Relaxed structures: NbWSSe3

One point defect at a time was put into NbWSSe3: Se-on-S antisite; W vacancy; S interstitial. The perfect cell has 24 atoms. Its lattice was held, and the atoms relaxed.

A neutral Se-on-S antisite in NbWSSe3 (P3m1), 24-atom cell, relaxed in PBE+D3(BJ) (VASP):
{"group": "P3m1", "cell": {"a": 6.622, "c": 12.522}, "sites": [["Nb", "1a", 0, 0, 0.7484], ["Nb", "3d", 0.5003, 0.0006, 0.7487], ["S", "3d", 0, 0.5, 0.3751], ["Se", "1a", 0, 0, 0.1227], ["Se", "1a", 0, 0, 0.3879], ["Se", "1c", "2/3", "1/3", 0.6108], ["Se", "1c", "2/3", "1/3", 0.8864], ["Se", "3d", 0.1666, 0.3332, 0.8862], ["Se", "3d", 0.167, 0.334, 0.6114], ["Se", "3d", 0.5003, 0.0007, 0.1198], ["W", "1c", "2/3", "1/3", 0.2551], ["W", "3d", 0.1686, 0.3372, 0.255]]}

A neutral W vacancy in NbWSSe3 (P3m1), 24-atom cell, relaxed in PBE+D3(BJ) (VASP):
{"group": "P3m1", "cell": {"a": 6.622, "c": 12.522}, "sites": [["Nb", "1b", "1/3", "2/3", 0.7459], ["Nb", "3d", 0.3364, 0.1682, 0.7479], ["S", "1b", "1/3", "2/3", 0.377], ["S", "3d", 0.3301, 0.165, 0.3739], ["Se", "1a", 0, 0, 0.6117], ["Se", "1a", 0, 0, 0.8846], ["Se", "1b", "1/3", "2/3", 0.1314], ["Se", "3d", 0.0022, 0.5011, 0.8853], ["Se", "3d", 0.346, 0.173, 0.1192], ["Se", "3d", 0.5003, 0.0005, 0.6086], ["W", "3d", 0.508, 0.016, 0.2625]]}

A neutral S interstitial in NbWSSe3 (P3m1), 24-atom cell, relaxed in PBE+D3(BJ) (VASP):
25
Lattice="3.3111 -5.735 0 -6.6223 0 0 0 0 -12.5223" pbc="T T T"
Se -1.656 -4.782 -12.327
Se 1.656 -4.765 -10.924
Se -3.321 -1.914 -10.924
Se 0.01 -1.914 -10.924
S -1.656 -4.776 -10.263
Nb -1.656 -0.953 -9.221
Nb -3.431 -3.751 -9.086
Nb 0.12 -3.751 -9.086
Nb -4.967 -1.091 -9.086
Se -1.656 -4.776 -7.478
Se 1.656 -4.824 -7.413
Se -3.27 -1.885 -7.412
Se -0.041 -1.885 -7.412
S -3.298 -3.834 -4.859
S -0.014 -3.834 -4.859
S -1.656 -0.958 -4.876
S -4.967 -0.943 -4.859
W 1.656 -4.794 -3.39
W -3.3 -1.908 -3.39
W -0.011 -1.908 -3.39
W -1.656 -4.782 -3.344
Se -3.376 -3.789 -1.723
Se 0.065 -3.789 -1.723
Se -4.967 -1.034 -1.723
Se -1.656 -0.959 -1.665
